Crystal record: WMoRe2Te8 (Imm2)

The starting structure is that of MoTe2 (P6_3/mmc), with 1/2 of the Mo replaced by Re and 1/4 of the Mo replaced by W in one ordered arrangement.

r2SCAN+rVV10: meta-GGA DFT (VASP), gave the structure
rev-vdW-DF2: plane-wave DFT (VASP), relaxed for itself

Computing times, on virtual CPUs of a shared Intel Xeon server
Method | k-points | One run
r2SCAN+rVV10 (VASP) | 8×8×8 | 5.2 min on 16 CPUs
rev-vdW-DF2 (VASP) | 8×8×8 | 2.4 min on 16 CPUs
r2SCAN (VASP) | 8×8×8 | 6.7 min on 12 CPUs
One run is the wall time to compute the 12-atom cell from scratch, at fixed geometry with those k-points, plus any analysis of its bands, orbitals and charges, which differs between methods.

A machine-learned potential finds that this structure, once disturbed, distorts and gains at least 52 meV per atom. The density of states is a broadened average over interpolated bands, and can be 20% or more from the value at the Fermi level itself. A review of the runs doubts the density of states, as the average over energy may be far from the value at the Fermi level itself, and can even change the other way.

The crystal is orthorhombic (Imm2). Its primitive cell in fractional coordinates:
a, b, c = 3.619, 6.275, 14.296 Å; α, β, γ = 77.32°, 97.27°, 90°
Mo 0 0.6673 0
Te 0.9361 0.3974 0.8722
Te 0.6895 0.9768 0.379
Te 0.8105 0.8559 0.621
Te 0.0639 0.2696 0.1278
Te 0.436 0.8976 0.872
Te 0.1895 0.4769 0.379
Te 0.3105 0.3558 0.621
Te 0.564 0.7696 0.128
W 0.5 0.1663 0
Re 0.75 0.5834 0.5
Re 0.25 0.0834 0.5

Property | r2SCAN+rVV10 | rev-vdW-DF2
Formation energy (eV/atom) | −0.005 | 0.037
Volume per atom (Å³) | 26.17 | 25.61
Density of states within 0.4 eV of E_F (states/eV per atom) | 0.53 | 0.60

It has no band gap in r2SCAN+rVV10, and the states at the Fermi level are mainly Re d. In Quantum ESPRESSO, rev-vdW-DF2 gives a formation energy of 0.081 eV/atom (while in VASP it gives 0.037 eV/atom).